Relaxed structures: VAu

In VAu at 16 GPa, every Au atom was replaced by Cu or Ag. Each began in the structure of VAu, and the atoms and the lattice relaxed at 16 GPa within its symmetry.

VAu (P4/nmm), at 16 GPa, spin-polarized, relaxed in LDA (VASP) (doubtful):
{"group": "P4/nmm", "origin": 2, "cell": {"a": 3.077, "c": 5.827}, "sites": [["Au", "2c", 0.25, 0.25, 0.3579], ["V", "2c", 0.25, 0.25, 0.8962]]}

VAu (P4/nmm), at 16 GPa, spin-polarized, relaxed in r2SCAN-L (VASP):
{"group": "P4/nmm", "origin": 2, "cell": {"a": 3.121, "c": 5.977}, "sites": [["Au", "2c", 0.25, 0.25, 0.3573], ["V", "2c", 0.25, 0.25, 0.8907]]}

VAu (P4/nmm), at 16 GPa, spin-polarized, relaxed in revTPSS (VASP):
{"group": "P4/nmm", "origin": 2, "cell": {"a": 3.108, "c": 5.846}, "sites": [["Au", "2c", 0.25, 0.25, 0.3593], ["V", "2c", 0.25, 0.25, 0.8895]]}

VAu (P4/nmm), at 16 GPa, spin-polarized, relaxed in HSE12s (our DFT code) (doubtful):
{"group": "P4/nmm", "origin": 2, "cell": {"a": 3.177, "c": 5.875}, "sites": [["Au", "2c", 0.25, 0.25, 0.3586], ["V", "2c", 0.25, 0.25, 0.8791]]}

VCu (P4/nmm), at 16 GPa, relaxed in r2SCAN (our DFT code):
{"group": "P4/nmm", "origin": 2, "cell": {"a": 2.956, "c": 5.314}, "sites": [["Cu", "2c", 0.25, 0.25, 0.3855], ["V", "2c", 0.25, 0.25, 0.8776]]}

VCu (P4/nmm), at 16 GPa, relaxed in PBEsol (our DFT code):
{"group": "P4/nmm", "origin": 2, "cell": {"a": 2.946, "c": 5.277}, "sites": [["Cu", "2c", 0.25, 0.25, 0.3853], ["V", "2c", 0.25, 0.25, 0.8784]]}

VCu (P4/nmm), at 16 GPa, relaxed in LDA (VASP):
{"group": "P4/nmm", "origin": 2, "cell": {"a": 2.927, "c": 5.224}, "sites": [["Cu", "2c", 0.25, 0.25, 0.3862], ["V", "2c", 0.25, 0.25, 0.8794]]}

VCu (P4/nmm), at 16 GPa, relaxed in r2SCAN-L (VASP):
{"group": "P4/nmm", "origin": 2, "cell": {"a": 2.968, "c": 5.334}, "sites": [["Cu", "2c", 0.25, 0.25, 0.3852], ["V", "2c", 0.25, 0.25, 0.8778]]}

VCu (P4/nmm), at 16 GPa, relaxed in HSE06 (our DFT code):
{"group": "P4/nmm", "origin": 2, "cell": {"a": 2.97, "c": 5.302}, "sites": [["Cu", "2c", 0.25, 0.25, 0.3857], ["V", "2c", 0.25, 0.25, 0.8845]]}

VAg (P4/nmm), at 16 GPa, relaxed in r2SCAN (our DFT code):
{"group": "P4/nmm", "origin": 2, "cell": {"a": 3.032, "c": 6.132}, "sites": [["Ag", "2c", 0.25, 0.25, 0.3642], ["V", "2c", 0.25, 0.25, 0.9064]]}

VAg (P4/nmm), at 16 GPa, relaxed in PBEsol (our DFT code):
{"group": "P4/nmm", "origin": 2, "cell": {"a": 3.019, "c": 6.053}, "sites": [["Ag", "2c", 0.25, 0.25, 0.3642], ["V", "2c", 0.25, 0.25, 0.9056]]}

VAg (P4/nmm), at 16 GPa, relaxed in LDA (VASP):
{"group": "P4/nmm", "origin": 2, "cell": {"a": 2.999, "c": 5.995}, "sites": [["Ag", "2c", 0.25, 0.25, 0.3646], ["V", "2c", 0.25, 0.25, 0.906]]}

VAg (P4/nmm), at 16 GPa, relaxed in r2SCAN-L (VASP):
{"group": "P4/nmm", "origin": 2, "cell": {"a": 3.039, "c": 6.179}, "sites": [["Ag", "2c", 0.25, 0.25, 0.3637], ["V", "2c", 0.25, 0.25, 0.9065]]}

VAg (P4/nmm), at 16 GPa, relaxed in revTPSS (VASP):
{"group": "P4/nmm", "origin": 2, "cell": {"a": 3.033, "c": 6.033}, "sites": [["Ag", "2c", 0.25, 0.25, 0.3651], ["V", "2c", 0.25, 0.25, 0.903]]}

VAg (P4/nmm), at 16 GPa, relaxed in HSE06 (our DFT code):
{"group": "P4/nmm", "origin": 2, "cell": {"a": 3.014, "c": 6.22}, "sites": [["Ag", "2c", 0.25, 0.25, 0.363], ["V", "2c", 0.25, 0.25, 0.9086]]}

VAg (P4/nmm), at 16 GPa, relaxed in HSE12s (our DFT code):
{"group": "P4/nmm", "origin": 2, "cell": {"a": 3.006, "c": 6.258}, "sites": [["Ag", "2c", 0.25, 0.25, 0.3628], ["V", "2c", 0.25, 0.25, 0.9093]]}
